Relaxed structures: La2ScInO6

Hydrostatic pressure was applied to La2ScInO6. The atoms and the lattice relaxed at each pressure.

La2ScInO6 (P21/c), relaxed in HSE06:
{"group": "P2_1/c", "cell": {"a": 8.177, "b": 5.685, "c": 5.863, "beta": 90.09}, "sites": [["In", "2c", 0, 0, 0.5], ["La", "4e", 0.2539, 0.0142, 0.9498], ["O", "4e", 0.0611, 0.1964, 0.1983], ["O", "4e", 0.2553, 0.6067, 0.0396], ["O", "4e", 0.4461, 0.2045, 0.2042], ["Sc", "2d", 0.5, 0, 0.5]]}

La2ScInO6 (P21/c), at 3 GPa, relaxed in HSE06:
{"group": "P2_1/c", "cell": {"a": 8.121, "b": 5.656, "c": 5.829, "beta": 90.13}, "sites": [["In", "2c", 0, 0, 0.5], ["La", "4e", 0.2538, 0.0137, 0.9498], ["O", "4e", 0.0602, 0.1955, 0.1978], ["O", "4e", 0.2552, 0.6058, 0.0384], ["O", "4e", 0.4467, 0.2042, 0.2042], ["Sc", "2d", 0.5, 0, 0.5]]}

La2ScInO6 (P21/c), at 3 GPa, relaxed in PBEsol:
{"group": "P2_1/c", "cell": {"a": 8.092, "b": 5.635, "c": 5.813, "beta": 90.2}, "sites": [["In", "2c", 0, 0, 0.5], ["La", "4e", 0.2549, 0.0142, 0.9484], ["O", "4e", 0.0624, 0.1946, 0.1974], ["O", "4e", 0.2559, 0.6067, 0.0382], ["O", "4e", 0.4471, 0.2038, 0.2038], ["Sc", "2d", 0.5, 0, 0.5]]}

La2ScInO6 (P21/c), at 3 GPa, relaxed in r2SCAN:
{"group": "P2_1/c", "cell": {"a": 8.134, "b": 5.675, "c": 5.833, "beta": 90.13}, "sites": [["In", "2c", 0, 0, 0.5], ["La", "4e", 0.254, 0.0128, 0.9513], ["O", "4e", 0.0592, 0.1953, 0.1976], ["O", "4e", 0.2551, 0.6038, 0.0362], ["O", "4e", 0.4479, 0.2043, 0.2043], ["Sc", "2d", 0.5, 0, 0.5]]}

La2ScInO6 (P21/c), at 6 GPa, relaxed in HSE06:
{"group": "P2_1/c", "cell": {"a": 8.071, "b": 5.63, "c": 5.797, "beta": 90.17}, "sites": [["In", "2c", 0, 0, 0.5], ["La", "4e", 0.2538, 0.0133, 0.9499], ["O", "4e", 0.0595, 0.1948, 0.1973], ["O", "4e", 0.2551, 0.605, 0.0371], ["O", "4e", 0.4472, 0.204, 0.2042], ["Sc", "2d", 0.5, 0, 0.5]]}

La2ScInO6 (P21/c), at 6 GPa, relaxed in PBEsol:
{"group": "P2_1/c", "cell": {"a": 8.042, "b": 5.608, "c": 5.781, "beta": 90.25}, "sites": [["In", "2c", 0, 0, 0.5], ["La", "4e", 0.2548, 0.0138, 0.9485], ["O", "4e", 0.0615, 0.1937, 0.1967], ["O", "4e", 0.2558, 0.6059, 0.0368], ["O", "4e", 0.4476, 0.2036, 0.2038], ["Sc", "2d", 0.5, 0, 0.5]]}

La2ScInO6 (P21/c), at 6 GPa, relaxed in r2SCAN:
{"group": "P2_1/c", "cell": {"a": 8.085, "b": 5.648, "c": 5.8, "beta": 90.18}, "sites": [["In", "2c", 0, 0, 0.5], ["La", "4e", 0.254, 0.0124, 0.9515], ["O", "4e", 0.0585, 0.1946, 0.1971], ["O", "4e", 0.2551, 0.603, 0.0349], ["O", "4e", 0.4484, 0.2042, 0.2044], ["Sc", "2d", 0.5, 0, 0.5]]}

La2ScInO6 (P21/c), at 9 GPa, relaxed in HSE06:
{"group": "P2_1/c", "cell": {"a": 8.026, "b": 5.605, "c": 5.766, "beta": 90.21}, "sites": [["In", "2c", 0, 0, 0.5], ["La", "4e", 0.2538, 0.013, 0.9501], ["O", "4e", 0.0589, 0.1942, 0.1969], ["O", "4e", 0.2551, 0.6043, 0.0359], ["O", "4e", 0.4477, 0.204, 0.2042], ["Sc", "2d", 0.5, 0, 0.5]]}

La2ScInO6 (P21/c), at 9 GPa, relaxed in PBEsol:
{"group": "P2_1/c", "cell": {"a": 7.997, "b": 5.583, "c": 5.75, "beta": 90.31}, "sites": [["In", "2c", 0, 0, 0.5], ["La", "4e", 0.2547, 0.0134, 0.9485], ["O", "4e", 0.0607, 0.1929, 0.1961], ["O", "4e", 0.2557, 0.6052, 0.0355], ["O", "4e", 0.4481, 0.2035, 0.2037], ["Sc", "2d", 0.5, 0, 0.5]]}

La2ScInO6 (P21/c), at 9 GPa, relaxed in r2SCAN:
{"group": "P2_1/c", "cell": {"a": 8.041, "b": 5.624, "c": 5.767, "beta": 90.22}, "sites": [["In", "2c", 0, 0, 0.5], ["La", "4e", 0.254, 0.0121, 0.9517], ["O", "4e", 0.0579, 0.1941, 0.1967], ["O", "4e", 0.255, 0.6023, 0.0336], ["O", "4e", 0.4488, 0.2042, 0.2045], ["Sc", "2d", 0.5, 0, 0.5]]}
